Relaxed structures: V2CGe

Films of V2CGe with (11-20) faces were cut to different thicknesses. Each has the bulk's composition, and bare surfaces. Indices refer to the conventional cell of the ordered crystal (R3m). The in-plane lattice was held at the bulk's, and all atoms relaxed.

The (11-20) surface of V2CGe (R3m), 4.4 Å film, relaxed in r2SCAN:
12
Lattice="6.3648 -0.0149 0 -1.3721 4.9537 0 0 0 15.9416" pbc="T T F"
Ge 4.219 0.557 6.407
V -0.608 2.523 6.534
C -0.117 4.352 6.517
V 1.796 1.197 6.646
C 0.538 1.945 7.971
Ge 3.61 2.655 7.971
V 1.259 3.956 7.971
V 4.901 4.861 7.971
V 1.796 1.197 9.296
V -0.608 2.523 9.407
C -0.117 4.352 9.425
Ge 4.219 0.557 9.534

The (11-20) surface of V2CGe (R3m), 5.9 Å film, relaxed in r2SCAN:
16
Lattice="6.3648 -0.0149 0 -1.3721 4.9537 0 0 0 17.4125" pbc="T T F"
Ge 4.227 0.481 6.439
C -0.12 4.357 6.531
V 1.842 1.206 6.613
V -0.648 2.523 6.576
Ge 3.568 2.758 7.801
V 4.941 4.923 7.938
C 0.574 1.938 7.97
V 1.205 3.912 7.991
V 1.891 1.435 9.422
C -0.112 4.415 9.442
V 5.627 2.446 9.475
Ge 4.254 0.282 9.611
V 0.038 0.046 10.836
V 1.156 3.682 10.8
C 0.566 1.88 10.882
Ge 3.541 2.958 10.973

The (11-20) surface of V2CGe (R3m), 7.4 Å film, spin-polarized, relaxed in r2SCAN:
20
Lattice="6.3648 -0.0149 0 -1.3721 4.9537 0 0 0 18.8833" pbc="T T F"
Ge 4.241 0.415 6.47
C -0.114 4.368 6.534
V 1.889 1.211 6.597
V -0.679 2.529 6.56
Ge 3.547 2.784 7.821
C 0.57 1.936 7.944
V 1.197 3.883 7.982
V 4.956 4.931 7.951
Ge 4.227 0.344 9.442
V 1.847 1.418 9.442
V -0.687 2.483 9.442
C -0.128 4.416 9.442
C 0.57 1.936 10.94
V 1.197 3.883 10.901
V 4.956 4.931 10.933
Ge 3.547 2.784 11.063
V 1.889 1.211 12.287
V -0.679 2.529 12.323
C -0.114 4.368 12.349
Ge 4.241 0.415 12.413

The (11-20) surface of V2CGe (R3m), 8.8 Å film, relaxed in r2SCAN:
24
Lattice="6.3648 -0.0149 0 -1.3721 4.9537 0 0 0 20.3541" pbc="T T F"
Ge 4.231 0.498 6.379
C -0.107 4.356 6.529
V 1.83 1.212 6.615
V -0.628 2.519 6.557
Ge 3.571 2.752 7.77
V 4.926 4.911 7.936
C 0.571 1.936 7.972
V 1.217 3.904 7.975
V 1.849 1.399 9.415
V -0.685 2.477 9.437
C -0.123 4.409 9.44
Ge 4.236 0.304 9.46
V 0.001 0 10.917
C 0.563 1.932 10.914
Ge 3.55 2.781 10.894
V 1.162 3.876 10.939
V 1.903 1.427 12.379
V 5.612 2.434 12.418
C -0.115 4.413 12.382
Ge 4.257 0.276 12.584
V 1.144 3.688 13.739
V 0.058 0.042 13.797
C 0.579 1.879 13.825
Ge 3.545 2.974 13.975
